Relaxed structures: TiSnSSe3

In a sheet of TiSnSSe3, one S atom in 6 was replaced by P, Cl or As. All runs used one cell of 36 atoms, in which the atoms and the in-plane lattice relaxed.

A sheet of TiSnSSe3, relaxed in PBE:
36
Lattice="-6.6184 10.8343 0 -6.6184 -10.8343 0 0 0 16.1583" pbc="T T F"
Se -8.555 -7.223 6.499
Se -8.555 -3.611 6.499
Se -8.555 0 6.499
Se -1.937 0 6.499
Se -8.555 3.611 6.499
Se -8.555 7.223 6.499
Se -5.682 -9.029 6.573
Se -5.682 -5.417 6.573
Se -5.682 -1.806 6.573
Se -5.682 1.806 6.573
Se -5.682 5.417 6.573
Se -5.682 9.029 6.573
Sn -3.38 -5.417 7.924
Sn -9.998 -1.806 7.924
Sn -3.38 -1.806 7.924
Sn -9.998 1.806 7.924
Sn -3.38 1.806 7.924
Sn -3.38 5.417 7.924
Ti -6.666 -7.223 8.315
Ti -6.666 -3.611 8.315
Ti -6.666 0 8.315
Ti -0.048 0 8.315
Ti -6.666 3.611 8.315
Ti -6.666 7.223 8.315
S -7.657 -9.029 9.508
S -7.657 -5.417 9.508
S -7.657 -1.806 9.508
S -7.657 1.806 9.508
S -7.657 5.417 9.508
S -7.657 9.029 9.508
Se -4.462 -7.223 9.64
Se -4.462 -3.611 9.64
Se -11.08 0 9.64
Se -4.462 0 9.64
Se -4.462 3.611 9.64
Se -4.462 7.223 9.64

P substituting for S in a sheet of TiSnSSe3, 1 in 6, relaxed in PBE:
36
Lattice="-6.5661 10.8224 0 -6.5661 -10.8224 0 0 0 16.1583" pbc="T T F"
Se -8.549 -0.014 6.421
Se -8.549 3.622 6.421
Se -8.444 -7.258 6.509
Se -8.497 -3.597 6.472
Se -5.596 -1.838 6.537
Se -1.878 0.043 6.509
Se -5.659 1.804 6.467
Se -5.596 5.445 6.537
Se -8.497 7.204 6.472
Se -5.69 -5.428 6.569
Se -5.69 9.035 6.569
Se -5.484 -9.019 6.719
Sn -3.376 -5.425 7.921
Sn -9.942 -1.79 7.921
Sn -3.313 -1.8 7.927
Sn -3.404 1.804 7.907
Sn -3.313 5.408 7.927
Sn -9.703 1.804 8.144
Ti -6.648 0.018 8.197
Ti -6.648 3.59 8.197
Ti -6.629 -3.586 8.307
Ti -6.629 7.193 8.307
Ti -6.606 -7.228 8.378
Ti -0.04 0.013 8.378
S -7.636 -9.019 9.54
S -7.593 -5.392 9.538
S -7.648 -1.786 9.454
S -7.648 5.394 9.454
S -7.593 8.999 9.538
Se -4.435 -3.594 9.632
Se -4.474 -0.007 9.603
P -7.487 1.804 9.612
Se -4.474 3.615 9.603
Se -4.435 7.201 9.632
Se -4.44 -7.161 9.716
Se -11.006 -0.054 9.716

Cl substituting for S in a sheet of TiSnSSe3, 1 in 6, relaxed in PBE:
36
Lattice="-6.6255 10.9922 0 -6.6255 -10.9922 0 0 0 16.1583" pbc="T T F"
Se -8.629 -3.697 6.537
Se -8.655 0.009 6.526
Se -5.783 1.832 6.5
Se -8.655 3.655 6.526
Se -8.629 7.361 6.537
Se -5.741 -9.16 6.583
Se -8.627 -7.323 6.58
Se -5.718 -5.508 6.602
Se -5.615 -1.894 6.565
Se -2.001 -0.006 6.58
Se -5.615 5.558 6.565
Se -5.718 9.172 6.602
Sn -3.525 1.832 7.817
Sn -3.395 -5.48 7.926
Sn -10.021 -1.848 7.926
Sn -10.081 1.832 7.899
Sn -3.313 -1.826 8.079
Ti -6.568 -0.224 8.1
Ti -6.568 3.889 8.1
Sn -3.313 5.49 8.079
Ti -6.66 -7.374 8.341
Ti -6.674 -3.742 8.293
Ti -0.034 0.046 8.341
Ti -6.674 7.407 8.293
S -7.623 -1.837 9.438
S -7.623 5.501 9.438
Cl -7.561 1.832 9.456
S -7.58 -9.16 9.552
Se -4.423 -7.325 9.637
S -7.632 -5.505 9.56
Se -11.049 -0.003 9.637
Se -4.496 0.052 9.627
Se -4.496 3.612 9.627
S -7.632 9.169 9.56
Se -4.472 -3.688 9.661
Se -4.472 7.352 9.661

As substituting for S in a sheet of TiSnSSe3, 1 in 6, relaxed in PBE:
36
Lattice="-6.6489 11.0051 0 -6.6489 -11.0051 0 0 0 16.1583" pbc="T T F"
Se -8.636 -3.616 6.418
Se -8.636 7.285 6.418
Se -5.635 -1.921 6.474
Se -5.635 5.589 6.474
Se -5.863 -9.171 6.556
Se -8.669 -7.384 6.582
Se -5.713 -5.518 6.638
Se -2.02 0.047 6.582
Se -8.735 0.085 6.572
Se -5.657 1.834 6.557
Se -8.735 3.583 6.572
Se -5.713 9.187 6.638
Sn -9.916 -5.402 7.847
Sn -3.267 -1.934 7.847
Ti -6.572 -0.172 7.886
Sn -10.293 1.834 7.893
Ti -6.572 3.84 7.886
Sn -3.364 -5.488 8.004
Sn -10.013 -1.849 8.004
Sn -3.334 1.834 8.134
Ti -6.711 -7.328 8.326
Ti -6.725 -3.715 8.259
Ti -0.063 -0.008 8.326
Ti -6.725 7.383 8.259
S -7.71 -1.769 9.354
S -7.71 5.438 9.354
S -7.741 -5.472 9.5
S -7.741 9.14 9.5
S -7.67 -9.171 9.571
Se -4.554 -3.586 9.61
Se -4.554 7.254 9.61
Se -4.521 -7.341 9.678
Se -11.17 0.004 9.678
Se -4.846 0.011 9.805
Se -4.846 3.657 9.805
As -6.444 1.834 10.132
